Relaxed structures: WMo3Se6Te2

In WMo3Se6Te2, one Te atom in 6 was replaced by P or Sb. All runs used one cell of 36 atoms, in which the atoms and the lattice relaxed.

WMo3Se6Te2 (P-6m2), relaxed in r2SCAN+D3(BJ):
{"group": "P-6m2", "cell": {"a": 3.358, "c": 26.587}, "sites": [["Mo", "1b", 0, 0, 0.5], ["Mo", "2h", "1/3", "2/3", 0.2571], ["Se", "2g", 0, 0, 0.1955], ["Se", "2g", 0, 0, 0.3187], ["Se", "2h", "1/3", "2/3", 0.4384], ["Te", "2h", "1/3", "2/3", 0.0704], ["W", "1a", 0, 0, 0]]}

WMo3Se6Te2 (P-6m2), relaxed in rVV10:
{"group": "P-6m2", "cell": {"a": 3.416, "c": 26.806}, "sites": [["Mo", "1b", 0, 0, 0.5], ["Mo", "2i", "2/3", "1/3", 0.2574], ["Se", "2g", 0, 0, 0.1952], ["Se", "2g", 0, 0, 0.3196], ["Se", "2i", "2/3", "1/3", 0.4378], ["Te", "2i", "2/3", "1/3", 0.0711], ["W", "1a", 0, 0, 0]]}

WMo3Se6Te2 (P-6m2), relaxed in r2SCAN+D3(BJ)-ATM:
{"group": "P-6m2", "cell": {"a": 3.363, "c": 26.866}, "sites": [["Mo", "1b", 0, 0, 0.5], ["Mo", "2h", "1/3", "2/3", 0.2571], ["Se", "2g", 0, 0, 0.1962], ["Se", "2g", 0, 0, 0.318], ["Se", "2h", "1/3", "2/3", 0.4391], ["Te", "2h", "1/3", "2/3", 0.0696], ["W", "1a", 0, 0, 0]]}

P substituting for Te in WMo3Se6Te2 (P-6m2), 1 in 6, spin-polarized, relaxed in r2SCAN+D3(BJ):
{"group": "P31m", "cell": {"a": 5.791, "c": 26.443}, "sites": [["Mo", "1a", 0, 0, 0.256], ["Mo", "1a", 0, 0, 0.745], ["Mo", "2b", "1/3", "2/3", 0.2561], ["Mo", "2b", "1/3", "2/3", 0.7455], ["Mo", "3c", 0, 0.3333, 0.5007], ["P", "1a", 0, 0, 0.9393], ["Se", "1a", 0, 0, 0.4386], ["Se", "1a", 0, 0, 0.5628], ["Se", "2b", "1/3", "2/3", 0.4386], ["Se", "2b", "1/3", "2/3", 0.5628], ["Se", "3c", 0, 0.3316, 0.8074], ["Se", "3c", 0, 0.3332, 0.3181], ["Se", "3c", 0, 0.3337, 0.1939], ["Se", "3c", 0, 0.334, 0.6832], ["Te", "1a", 0, 0, 0.0701], ["Te", "2b", "1/3", "2/3", 0.0667], ["Te", "2b", "1/3", "2/3", 0.9257], ["W", "3c", 0, 0.322, 0.9959]]}

P substituting for Te in WMo3Se6Te2 (P-6m2), 1 in 6, spin-polarized, relaxed in rVV10:
{"group": "P31m", "cell": {"a": 5.892, "c": 26.686}, "sites": [["Mo", "1a", 0, 0, 0.2563], ["Mo", "1a", 0, 0, 0.7444], ["Mo", "2b", "1/3", "2/3", 0.2564], ["Mo", "2b", "1/3", "2/3", 0.7449], ["Mo", "3c", 0, 0.3333, 0.5006], ["P", "1a", 0, 0, 0.9394], ["Se", "1a", 0, 0, 0.4379], ["Se", "1a", 0, 0, 0.5633], ["Se", "2b", "1/3", "2/3", 0.4379], ["Se", "2b", "1/3", "2/3", 0.5632], ["Se", "3c", 0, 0.3315, 0.8074], ["Se", "3c", 0, 0.3332, 0.3191], ["Se", "3c", 0, 0.3337, 0.1937], ["Se", "3c", 0, 0.334, 0.6821], ["Te", "1a", 0, 0, 0.0711], ["Te", "2b", "1/3", "2/3", 0.0674], ["Te", "2b", "1/3", "2/3", 0.9254], ["W", "3c", 0, 0.3214, 0.9961]]}

P substituting for Te in WMo3Se6Te2 (P-6m2), 1 in 6, spin-polarized, relaxed in r2SCAN+D3(BJ)-ATM:
{"group": "P31m", "cell": {"a": 5.802, "c": 26.712}, "sites": [["Mo", "1a", 0, 0, 0.2559], ["Mo", "1a", 0, 0, 0.7451], ["Mo", "2b", "1/3", "2/3", 0.256], ["Mo", "2b", "1/3", "2/3", 0.7455], ["Mo", "3c", 0, 0.3333, 0.5007], ["P", "1a", 0, 0, 0.9401], ["Se", "1a", 0, 0, 0.4393], ["Se", "1a", 0, 0, 0.5622], ["Se", "2b", "1/3", "2/3", 0.4393], ["Se", "2b", "1/3", "2/3", 0.5621], ["Se", "3c", 0, 0.3318, 0.8068], ["Se", "3c", 0, 0.3332, 0.3174], ["Se", "3c", 0, 0.3336, 0.1945], ["Se", "3c", 0, 0.3339, 0.684], ["Te", "1a", 0, 0, 0.0693], ["Te", "2b", "1/3", "2/3", 0.0659], ["Te", "2b", "1/3", "2/3", 0.9264], ["W", "3c", 0, 0.322, 0.9959]]}

Sb substituting for Te in WMo3Se6Te2 (P-6m2), 1 in 6, relaxed in r2SCAN+D3(BJ):
{"group": "P31m", "cell": {"a": 5.787, "c": 26.723}, "sites": [["Mo", "1a", 0, 0, 0.2578], ["Mo", "1a", 0, 0, 0.7422], ["Mo", "2b", "1/3", "2/3", 0.2577], ["Mo", "2b", "1/3", "2/3", 0.742], ["Mo", "3c", 0, "1/3", 0.4999], ["Sb", "1a", 0, 0, 0.9272], ["Se", "1a", 0, 0, 0.4385], ["Se", "1a", 0, 0, 0.5614], ["Se", "2b", "1/3", "2/3", 0.4385], ["Se", "2b", "1/3", "2/3", 0.5614], ["Se", "3c", 0, 0.3332, 0.1963], ["Se", "3c", 0, 0.3332, 0.6807], ["Se", "3c", 0, 0.3334, 0.3192], ["Se", "3c", 0, 0.3334, 0.8036], ["Te", "1a", 0, 0, 0.0699], ["Te", "2b", "1/3", "2/3", 0.0719], ["Te", "2b", "1/3", "2/3", 0.9292], ["W", "3c", 0, 0.3378, 0.0008]]}

Sb substituting for Te in WMo3Se6Te2 (P-6m2), 1 in 6, relaxed in rVV10:
{"group": "P31m", "cell": {"a": 5.887, "c": 26.959}, "sites": [["Mo", "1a", 0, 0, 0.2582], ["Mo", "1a", 0, 0, 0.7418], ["Mo", "2b", "1/3", "2/3", 0.2581], ["Mo", "2b", "1/3", "2/3", 0.7416], ["Mo", "3c", 0, 0.3333, 0.4999], ["Sb", "1a", 0, 0, 0.9263], ["Se", "1a", 0, 0, 0.4379], ["Se", "1a", 0, 0, 0.562], ["Se", "2b", "1/3", "2/3", 0.4379], ["Se", "2b", "1/3", "2/3", 0.562], ["Se", "3c", 0, 0.3332, 0.6797], ["Se", "3c", 0, 0.3332, 0.1961], ["Se", "3c", 0, 0.3334, 0.3202], ["Se", "3c", 0, 0.3334, 0.8038], ["Te", "1a", 0, 0, 0.0707], ["Te", "2b", "1/3", "2/3", 0.0726], ["Te", "2b", "1/3", "2/3", 0.9286], ["W", "3c", 0, 0.3374, 0.0008]]}

Sb substituting for Te in WMo3Se6Te2 (P-6m2), 1 in 6, relaxed in r2SCAN+D3(BJ)-ATM:
{"group": "P31m", "cell": {"a": 5.797, "c": 27.007}, "sites": [["Mo", "1a", 0, 0, 0.2577], ["Mo", "1a", 0, 0, 0.7422], ["Mo", "2b", "1/3", "2/3", 0.2577], ["Mo", "2b", "1/3", "2/3", 0.742], ["Mo", "3c", 0, "1/3", 0.4999], ["Sb", "1a", 0, 0, 0.928], ["Se", "1a", 0, 0, 0.4391], ["Se", "1a", 0, 0, 0.5607], ["Se", "2b", "1/3", "2/3", 0.4391], ["Se", "2b", "1/3", "2/3", 0.5607], ["Se", "3c", 0, 0.3332, 0.6813], ["Se", "3c", 0, 0.3332, 0.1969], ["Se", "3c", 0, 0.3334, 0.3185], ["Se", "3c", 0, 0.3334, 0.803], ["Te", "1a", 0, 0, 0.0692], ["Te", "2b", "1/3", "2/3", 0.0712], ["Te", "2b", "1/3", "2/3", 0.93], ["W", "3c", 0, 0.3379, 0.0008]]}
